Tetragonal Sc2Ru3Ni3C2 from first principles

The starting structure is that of ScCo3C (Pm-3m), with Co replaced by equal parts of Ru and Ni in one ordered arrangement.

The DFT code relaxed the cell in PBE, with the DFT code's soft PAW datasets, plane waves to 420 eV, Gaussian smearing of 0.1 eV. A copy was also relaxed with the machine-learned potential MACE-MPA-0.

Computing times, on virtual CPUs of a shared Intel Xeon (Granite Rapids) server
Method | k-points | One run
PBE | 8×8×4 | 2.1 min on 1 CPU
r2SCAN | 8×8×4 | 75 s on 1 CPU
MACE-MPA-0 | n/a | under 1 s on 1 CPU
One run is the wall time to compute the 10-atom cell from scratch, at fixed geometry with those k-points, plus any analysis of its bands, orbitals and charges, which differs between methods.

The density of states is a broadened average over interpolated bands, and can be 20% or more from the value at the Fermi level itself. The properties listed below are for a state with no moment on Ni. The formation energy's elemental references include diamond-cubic C.

Formation energy (eV/atom): PBE gives −0.303, MACE-MPA-0 gives −0.296
Volume per atom (Å³): PBE gives 12.60, MACE-MPA-0 gives 12.61
Bulk modulus (GPa): PBE gives 210
Density of states at E_F (states/eV per atom): PBE gives 0.64
Shear modulus (GPa): PBE gives 47
Highest phonon at Γ (cm⁻¹): PBE gives 633, MACE-MPA-0 gives 557

It has no band gap in PBE, and the states at the Fermi level are mainly Ru d and Ni d.

At 0 K, PBE finds no imaginary vibration at the zone centre, though MACE-MPA-0 finds it unstable, with imaginary vibration at the zone centre (down to 41i cm⁻¹).

Tetragonal, P-4m2 (No. 115), with a = 3.972 Å, c = 7.986 Å
C 2f (1/2, 1/2, 0.239)
Sc 1a (0, 0, 0), 1d (0, 0, 1/2)
Ni 1b (1/2, 1/2, 0), 2g (0, 1/2, 0.247)
Ru 2g (1/2, 0, 0.249), 1c (1/2, 1/2, 1/2)